Crystal record: ScB5N6 (Cm)

This crystal was derived from AlB5N6 (Cm; itself made from BN by substitution) by replacing Al by Sc.

VASP relaxed the cell in rev-vdW-DF2, with PBE PAW potentials (B, N, Sc_sv), a 520 eV cutoff, Gaussian smearing of 0.02 eV. That geometry also served for LAK (VASP).

Computing times, on virtual CPUs of a shared server
Method | k-points | One run
rev-vdW-DF2 (VASP) | 6×6×4 | 2.8 min on 1 CPU
LAK (VASP) | 6×6×4 | 4.6 min on 1 CPU
One run is the wall time to compute the 12-atom cell from scratch, at fixed geometry with those k-points, plus any analysis of its bands, orbitals and charges, which differs between methods.

An atom moved by 0.9 Å as the cell relaxed, so its bonds may not be those that it was built with. The cell's proportions changed by 44% as it relaxed. In rev-vdW-DF2, the valence edge lies off the points of symmetry and was only roughly located, which at times puts the hole mass 10% or more off.

The crystal is monoclinic (Cm). Its primitive cell in POSCAR format:
ScB5N6
1.0
2.2127 -3.7689 -0.4224
2.2127 3.7689 -0.4224
-2.5753 0 6.4624
B N Sc
5 6 1
Direct
0.9588 0.9588 0.0929
0.2544 0.9137 0.447
0.2142 0.5473 0.9976
0.5473 0.2142 0.9976
0.9137 0.2544 0.447
0.5337 0.5337 0.9811
0.017 0.6372 0.5052
0.8866 0.2195 0.0027
0.1348 0.1348 0.3586
0.2195 0.8866 0.0027
0.6372 0.017 0.5052
0.68 0.68 0.6543

Sc has 3 N at 2.07 to 2.20 Å.

Method | Band gap (eV) | Formation energy (eV/atom) | Volume per atom (Å³) | Harmonic-mean hole mass (m_e)
rev-vdW-DF2 | 3.01 | −1.278 | 8.30 | 2.04
LAK | 3.64 | n/a | n/a | 2.14

In rev-vdW-DF2 the gap is indirect; the valence edge is mainly N p; the conduction edge is mainly Sc d and B p. The tight-binding model GFN1-xTB has no result, as it relaxes the parent to another structure.